Relaxed structures: HfNbCN

One point defect at a time was put into HfNbCN: C vacancy; N vacancy; Nb vacancy. The perfect cell has 36 atoms. Its lattice was held, and the atoms relaxed.

A neutral C vacancy in HfNbCN (P3m1), 36-atom cell, relaxed in PBE (VASP):
{"group": "R3m", "cell": {"a": 9.38, "c": 16.309}, "sites": [["C", "3a", 0, 0, 0.3101], ["C", "3a", 0, 0, 0.9743], ["C", "18c", 0.0004, 0.3334, 0.3081], ["Hf", "9b", 0.1065, 0.5533, 0.2202], ["Hf", "9b", 0.1105, 0.5553, 0.892], ["Hf", "9b", 0.111, 0.222, 0.89], ["N", "3a", 0, 0, 0.1373], ["N", "3a", 0, 0, 0.4777], ["N", "3a", 0, 0, 0.7967], ["N", "18c", 0.0007, 0.3338, 0.4705], ["Nb", "9b", 0.2206, 0.4411, 0.3877], ["Nb", "9b", 0.2209, 0.4418, 0.7195], ["Nb", "9b", 0.2215, 0.4429, 0.0541]]}

A neutral N vacancy in HfNbCN (P3m1), 36-atom cell, relaxed in PBE (VASP):
{"group": "R3m", "cell": {"a": 9.38, "c": 16.309}, "sites": [["C", "3a", 0, 0, 0.3081], ["C", "3a", 0, 0, 0.6476], ["C", "3a", 0, 0, 0.9693], ["C", "18c", 0.0005, 0.3339, 0.9745], ["Hf", "9b", 0.1059, 0.553, 0.5579], ["Hf", "9b", 0.1107, 0.2213, 0.5583], ["Hf", "9b", 0.111, 0.2221, 0.2231], ["N", "3a", 0, 0, 0.1351], ["N", "3a", 0, 0, 0.4719], ["N", "18c", 0.0022, 0.3341, 0.1368], ["Nb", "9b", 0.2195, 0.4391, 0.3865], ["Nb", "9b", 0.2214, 0.4429, 0.7191], ["Nb", "9b", 0.2222, 0.4443, 0.0539]]}

A neutral Nb vacancy in HfNbCN (P3m1), 36-atom cell, relaxed in PBE (VASP):
{"group": "R3m", "cell": {"a": 9.38, "c": 16.309}, "sites": [["C", "9b", 0.104, 0.552, 0.1957], ["C", "9b", 0.1081, 0.5541, 0.8655], ["C", "9b", 0.111, 0.2221, 0.863], ["Hf", "9b", 0.2164, 0.1082, 0.7742], ["Hf", "9b", 0.2185, 0.1093, 0.4502], ["Hf", "9b", 0.2197, 0.1099, 0.1127], ["N", "9b", 0.0963, 0.5482, 0.362], ["N", "9b", 0.1078, 0.5539, 0.0253], ["N", "9b", 0.1098, 0.2197, 0.0273], ["Nb", "3a", 0, 0, 0.2766], ["Nb", "3a", 0, 0, 0.9402], ["Nb", "18c", 0.0053, 0.3345, 0.6079]]}
